Relaxed structures: BaIr

Films of BaIr with (11-20) faces were cut to different thicknesses. Each has the bulk's composition, and bare surfaces. The in-plane lattice was held at the bulk's, and all atoms relaxed.

BaIr (R-3m), spin-polarized, relaxed in PBEsol:
{"group": "R-3m", "cell": {"a": 4.363, "c": 25.879}, "sites": [["Ba", "6c", 0, 0, 0.0794], ["Ir", "6c", 0, 0, 0.3333]]}

The (11-20) surface of BaIr (R-3m), 4.4 Å film, spin-polarized, relaxed in PBEsol:
8
Lattice="8.9862 0 0 -2.1181 7.2537 0 0 0 15.1814" pbc="T T F"
Ba 6.055 3.046 6.537
Ba 0.813 4.208 6.537
Ir -0.313 1.153 6.622
Ir 7.181 6.1 6.622
Ba 1.872 0.581 8.644
Ir 8.24 2.474 8.56
Ir -1.372 4.78 8.56
Ba 4.996 6.672 8.644

The (11-20) surface of BaIr (R-3m), 4.4 Å film, spin-polarized, relaxed in r2SCAN:
8
Lattice="9.1431 0.0278 0 -2.1326 7.3034 0 0 0 15.1814" pbc="T T F"
Ba 6.173 3.087 6.496
Ba 0.837 4.245 6.496
Ir -0.315 1.155 6.631
Ir 7.325 6.176 6.631
Ir 8.392 2.525 8.55
Ir -1.381 4.806 8.55
Ba 1.903 0.593 8.686
Ba 5.107 6.738 8.686

The (11-20) surface of BaIr (R-3m), 6.5 Å film, spin-polarized, relaxed in PBEsol:
12
Lattice="8.9862 0 0 -2.1181 7.2537 0 0 0 17.3629" pbc="T T F"
Ba 6.084 3.088 6.334
Ba 0.784 4.166 6.334
Ir 8.637 1.173 6.692
Ir -1.769 6.081 6.692
Ba 2.006 0.615 8.681
Ir 8.242 2.49 8.681
Ir -1.373 4.763 8.681
Ba 4.862 6.639 8.681
Ir 8.637 1.173 10.671
Ir -1.769 6.081 10.671
Ba 6.084 3.088 11.029
Ba 0.784 4.166 11.029

The (11-20) surface of BaIr (R-3m), 6.5 Å film, spin-polarized, relaxed in r2SCAN:
12
Lattice="9.1431 0.0278 0 -2.1326 7.3034 0 0 0 17.3629" pbc="T T F"
Ba 6.205 3.116 6.3
Ba 0.806 4.215 6.3
Ir -0.343 1.18 6.694
Ir 7.353 6.151 6.694
Ba 2.062 0.62 8.681
Ir -0.731 2.506 8.681
Ir -1.401 4.798 8.681
Ba 4.949 6.711 8.681
Ir -0.343 1.18 10.669
Ir 7.353 6.151 10.669
Ba 6.205 3.116 11.063
Ba 0.806 4.215 11.063

The (11-20) surface of BaIr (R-3m), 8.7 Å film, spin-polarized, relaxed in PBEsol:
16
Lattice="8.9862 0 0 -2.1181 7.2537 0 0 0 19.5443" pbc="T T F"
Ba 6.102 3.134 6.36
Ba 0.766 4.119 6.36
Ir 8.604 1.175 6.681
Ir -1.736 6.079 6.681
Ba 2.014 0.616 8.547
Ba 4.854 6.638 8.547
Ir 8.249 2.45 8.729
Ir -1.381 4.804 8.729
Ir -0.321 1.177 10.815
Ir 7.19 6.077 10.815
Ba 5.913 3.011 10.997
Ba 0.955 4.243 10.997
Ir -0.677 2.452 12.863
Ir 7.545 4.802 12.863
Ba 1.825 0.493 13.184
Ba 5.043 6.761 13.184

The (11-20) surface of BaIr (R-3m), 8.7 Å film, spin-polarized, relaxed in r2SCAN (doubtful):
16
Lattice="9.1431 0.0278 0 -2.1326 7.3034 0 0 0 19.5443" pbc="T T F"
Ba 6.23 3.152 6.303
Ba 0.78 4.18 6.303
Ir 8.789 1.217 6.685
Ir -1.778 6.114 6.685
Ba 2.064 0.623 8.535
Ba 4.946 6.709 8.535
Ir 8.408 2.521 8.724
Ir -1.398 4.81 8.724
Ir -0.331 1.159 10.82
Ir 7.342 6.173 10.82
Ba 6.013 3.057 11.01
Ba 0.998 4.274 11.01
Ir -0.712 2.462 12.859
Ir 7.722 4.869 12.859
Ba 1.847 0.528 13.241
Ba 5.164 6.803 13.241
